Crystal record: TiMn4Al8 (I4/mmm)

TiMn4Al8 was modelled from HfMn4Al8 (I4/mmm; itself made from HfFe4Al8 by substitution) by replacing Hf by Ti.

GPAW relaxed the cell in PBE, with GPAW's PBE PAW data sets, plane waves to 550 eV, Gaussian smearing of 0.1 eV. That geometry also served for r2SCAN (VASP). A copy was also relaxed with the machine-learned potential MACE-MPA-0.

Computing times, on virtual CPUs of a shared server
Method | k-points | One run
PBE (GPAW) | 7×7×7 | 2.4 min on 4 CPUs
r2SCAN (VASP) | 7×7×7 | not given
MACE-MPA-0 | n/a | under 1 s on 1 CPU
One run is the wall time to compute the 13-atom cell from scratch, at fixed geometry with those k-points, plus any analysis of its bands, orbitals and charges, which differs between methods.

The density of states is a broadened average over interpolated bands, and can be 20% or more from the value at the Fermi level itself. The properties listed below are for a state with no moment on Mn. The formation energy's elemental references include antiferromagnetic fcc Mn.

The crystal is tetragonal (I4/mmm). Its primitive cell in fractional coordinates:
a, b, c = 6.578, 6.578, 6.578 Å; α, β, γ = 97.92°, 97.92°, 136.41°
Al 0.3352 0 0.3352
Al 0.6648 0 0.6648
Al 0 0.6648 0.6648
Al 0 0.3352 0.3352
Al 0.2872 0.5 0.7872
Al 0.7128 0.5 0.2128
Al 0.5 0.7128 0.2128
Al 0.5 0.2872 0.7872
Mn 0 0 0.5
Mn 0.5 0.5 0.5
Mn 0 0.5 0
Mn 0.5 0 0
Ti 0 0 0

Formation energy (eV/atom): PBE gives −0.287, MACE-MPA-0 gives −0.309
Volume per atom (Å³): PBE gives 14.01, MACE-MPA-0 gives 14.17
Bulk modulus (GPa): MACE-MPA-0 gives 99
Density of states within 0.4 eV of E_F (states/eV per atom): PBE gives 0.73, r2SCAN gives 0.62

It has no band gap in PBE, and the states at the Fermi level are mainly Mn d.

At 0 K, MACE-MPA-0 finds no imaginary vibration at the zone centre.